Relaxed structures: CrV2MoO6

Biaxial strain was applied to CrV2MoO6 in the (0001) plane. Positive strain is tensile. The atoms and the rest of the lattice relaxed, so that the only stress is the imposed one.

CrV2MoO6 (R3), -0.8% biaxial strain in the (0001) plane, spin-polarized, relaxed in PBEsol (VASP):
{"group": "R3", "cell": {"a": 4.697, "c": 14.92}, "sites": [["Cr", "3a", 0, 0, 0.0106], ["Mo", "3a", 0, 0, 0.5104], ["O", "9b", 0.0029, 0.3358, 0.601], ["O", "9b", 0.0168, 0.6773, 0.7639], ["V", "3a", 0, 0, 0.1888], ["V", "3a", 0, 0, 0.6866]]}

CrV2MoO6 (R3), -1.6% biaxial strain in the (0001) plane, spin-polarized, relaxed in PBEsol (VASP):
{"group": "R3", "cell": {"a": 4.659, "c": 15.031}, "sites": [["Cr", "3a", 0, 0, 0.011], ["Mo", "3a", 0, 0, 0.5107], ["O", "9b", 0.0001, 0.3307, 0.9344], ["O", "9b", 0.0158, 0.6769, 0.7638], ["V", "3a", 0, 0, 0.1884], ["V", "3a", 0, 0, 0.6862]]}

CrV2MoO6 (R3), -2.4% biaxial strain in the (0001) plane, spin-polarized, relaxed in PBEsol (VASP):
{"group": "R3", "cell": {"a": 4.621, "c": 15.137}, "sites": [["Cr", "3a", 0, 0, 0.0114], ["Mo", "3a", 0, 0, 0.511], ["O", "9b", 0.0006, 0.3312, 0.9346], ["O", "9b", 0.0149, 0.6764, 0.7637], ["V", "3a", 0, 0, 0.188], ["V", "3a", 0, 0, 0.686]]}

CrV2MoO6 (R3), -2.4% biaxial strain in the (0001) plane, other dimensions held, spin-polarized, relaxed in PBEsol (VASP):
{"group": "R3", "cell": {"a": 4.621, "c": 14.809}, "sites": [["Cr", "3a", 0, 0, 0.0115], ["Mo", "3a", 0, 0, 0.5109], ["O", "9b", 0.0023, 0.3389, 0.6012], ["O", "9b", 0.0144, 0.6774, 0.7638], ["V", "3a", 0, 0, 0.1881], ["V", "3a", 0, 0, 0.6858]]}
